TaNb2In (P2/c)

This crystal was derived from Nb (Im-3m) by relaxing it anew from a structure of space group Fd-3m, then replacing 50% of the Nb by Ta in an ordered pattern, then making a 2 + 2 superlattice of Ta and In (11-20) planes ({110} on the underlying cubic axes).

How was it computed?
We optimised the atoms and lattice with plane-wave r2SCAN, keeping the symmetry. For comparison we relaxed it with the hybrid HSE06 and PBEsol.

Computing times, on virtual CPUs of a shared AMD EPYC server
Method | k-points | One run
r2SCAN | 6×4×3 | 1.9 min on 2 CPUs
PBEsol | 6×4×3 | 76 s on 2 CPUs
r2SCAN+SOC | 6×4×3 | 2.6 min on 8 CPUs
HSE06 | 6×4×3 | 2.9 min on 12 CPUs
One run is the wall time to compute the 24-atom cell from scratch, at fixed geometry with those k-points, plus any analysis of its bands, orbitals and charges, which differs between methods.

HSE06 tends to make a metal's bands too wide and its moments too large, so a GGA is often nearer to measurement. The density of states is a broadened average over interpolated bands, and can be 20% or more from the value at the Fermi level itself.

Where are the atoms?
{"space_group": "P2/c (No. 13)", "abc_angstrom": [5.588, 10.839, 9.342], "angles": [90, 123.86, 90], "sites": [["In", "4g", 0.1209, 0.6413, 0.1217], ["Ta", "4g", 0.1315, 0.1135, 0.1263], ["Nb", "2b", 0.5, 0.5, 0], ["Nb", "2d", 0.5, 0, 0], ["Nb", "4g", 0.4844, 0.247, 0.005], ["In", "2e", 0, 0.3551, 0.25], ["Ta", "2e", 0, 0.1152, 0.75], ["Nb", "2f", 0.5, 0.3789, 0.25], ["Nb", "2f", 0.5, 0.1214, 0.75]]}

What is known of its stability?
At 0 K, the machine-learned potential SevenNet-l3i5 finds it unstable, with imaginary vibration at the zone centre (down to 27i cm⁻¹). In r2SCAN it is unstable against its elements.

What does the calculation predict?
Property | Method and value
Formation energy (eV/atom) | r2SCAN gives 0.171, HSE06 gives 0.153, PBEsol gives 0.197
Volume per atom (Å³) | r2SCAN gives 19.58, HSE06 gives 19.45, PBEsol gives 19.10
Density of states within 0.4 eV of E_F (states/eV per atom) | r2SCAN gives 0.72, HSE06 gives 0.57, PBEsol gives 0.76

It has no band gap in r2SCAN, and the states at the Fermi level are mainly Nb d and Ta d. It has none in HSE06 either.